Relaxed structures: LuSBr

In LuSBr, one S atom in 8 was replaced by P, Cl or As. All runs used one cell of 24 atoms, in which the atoms and the lattice relaxed.

P substituting for S in LuSBr (Pmmn), 1 in 8, spin-polarized, relaxed in r2SCAN+D3(BJ):
{"group": "Fmm2", "cell": {"a": 10.585, "b": 15.851, "c": 15.831}, "sites": [["Br", "4a", 0, 0, 0.0601], ["Br", "4a", 0, 0, 0.5704], ["Br", "8c", 0, 0.2496, 0.0609], ["Br", "16e", 0.2491, 0.1237, 0.4375], ["Lu", "8b", 0.25, 0.25, 0.3183], ["Lu", "8c", 0, 0.1248, 0.1809], ["Lu", "8c", 0, 0.1302, 0.685], ["Lu", "8d", 0.2466, 0, 0.315], ["P", "4a", 0, 0, 0.7996], ["S", "4a", 0, 0, 0.2936], ["S", "8c", 0, 0.2469, 0.2982], ["S", "16e", 0.2494, 0.1268, 0.2025]]}

P substituting for S in LuSBr (Pmmn), 1 in 8, spin-polarized, relaxed in rVV10:
{"group": "Fmm2", "cell": {"a": 10.687, "b": 16.035, "c": 15.641}, "sites": [["Br", "4a", 0, 0, 0.0552], ["Br", "4a", 0, 0, 0.5655], ["Br", "8c", 0, 0.2496, 0.0563], ["Br", "16e", 0.2485, 0.1238, 0.4422], ["Lu", "8b", 0.25, 0.25, 0.3198], ["Lu", "8c", 0, 0.1248, 0.1793], ["Lu", "8c", 0, 0.1299, 0.6835], ["Lu", "8d", 0.2471, 0, 0.3166], ["P", "4a", 0, 0, 0.801], ["S", "4a", 0, 0, 0.2945], ["S", "8c", 0, 0.247, 0.2992], ["S", "16e", 0.2495, 0.1268, 0.2014]]}

Cl substituting for S in LuSBr (Pmmn), 1 in 8, relaxed in r2SCAN+D3(BJ):
{"group": "Fmm2", "cell": {"a": 10.579, "b": 15.638, "c": 15.839}, "sites": [["Br", "4a", 0, 0, 0.4337], ["Br", "4a", 0, 0, 0.9367], ["Br", "8c", 0, 0.2478, 0.9394], ["Br", "16e", 0.2461, 0.1247, 0.0634], ["Cl", "4a", 0, 0, 0.1965], ["Lu", "8b", 0.25, 0.25, 0.1867], ["Lu", "8c", 0, 0.1242, 0.8145], ["Lu", "8c", 0, 0.1315, 0.3193], ["Lu", "8d", 0.2409, 0, 0.684], ["S", "4a", 0, 0, 0.6967], ["S", "8c", 0, 0.25, 0.1996], ["S", "16e", 0.2483, 0.1233, 0.2989]]}

Cl substituting for S in LuSBr (Pmmn), 1 in 8, relaxed in rVV10:
{"group": "Fmm2", "cell": {"a": 10.688, "b": 15.826, "c": 15.672}, "sites": [["Br", "4a", 0, 0, 0.0591], ["Br", "4a", 0, 0, 0.5619], ["Br", "8c", 0, 0.2479, 0.0561], ["Br", "16e", 0.2466, 0.1248, 0.941], ["Cl", "4a", 0, 0, 0.8048], ["Lu", "8b", 0.25, 0.25, 0.3147], ["Lu", "8c", 0, 0.1243, 0.184], ["Lu", "8c", 0, 0.1315, 0.6789], ["Lu", "8d", 0.2407, 0, 0.3176], ["S", "4a", 0, 0, 0.3044], ["S", "8c", 0, 0.2499, 0.8013], ["S", "16e", 0.2483, 0.1232, 0.7001]]}

As substituting for S in LuSBr (Pmmn), 1 in 8, spin-polarized, relaxed in r2SCAN+D3(BJ):
{"group": "Fmm2", "cell": {"a": 10.63, "b": 15.869, "c": 15.798}, "sites": [["As", "4a", 0, 0, 0.8059], ["Br", "4a", 0, 0, 0.059], ["Br", "4a", 0, 0, 0.5707], ["Br", "8c", 0, 0.2494, 0.06], ["Br", "16e", 0.2455, 0.1244, 0.4379], ["Lu", "8b", 0.25, 0.25, 0.3177], ["Lu", "8c", 0, 0.125, 0.18], ["Lu", "8c", 0, 0.1308, 0.6845], ["Lu", "8d", 0.2431, 0, 0.3158], ["S", "4a", 0, 0, 0.2925], ["S", "8c", 0, 0.2465, 0.2977], ["S", "16e", 0.2494, 0.1265, 0.2023]]}

As substituting for S in LuSBr (Pmmn), 1 in 8, spin-polarized, relaxed in rVV10:
{"group": "Fmm2", "cell": {"a": 10.737, "b": 16.053, "c": 15.617}, "sites": [["As", "4a", 0, 0, 0.8084], ["Br", "4a", 0, 0, 0.0541], ["Br", "4a", 0, 0, 0.5658], ["Br", "8c", 0, 0.2493, 0.0554], ["Br", "16e", 0.2448, 0.1245, 0.4425], ["Lu", "8b", 0.25, 0.25, 0.319], ["Lu", "8c", 0, 0.125, 0.1785], ["Lu", "8c", 0, 0.1305, 0.683], ["Lu", "8d", 0.2431, 0, 0.3175], ["S", "4a", 0, 0, 0.2933], ["S", "8c", 0, 0.2466, 0.2985], ["S", "16e", 0.2494, 0.1265, 0.2012]]}
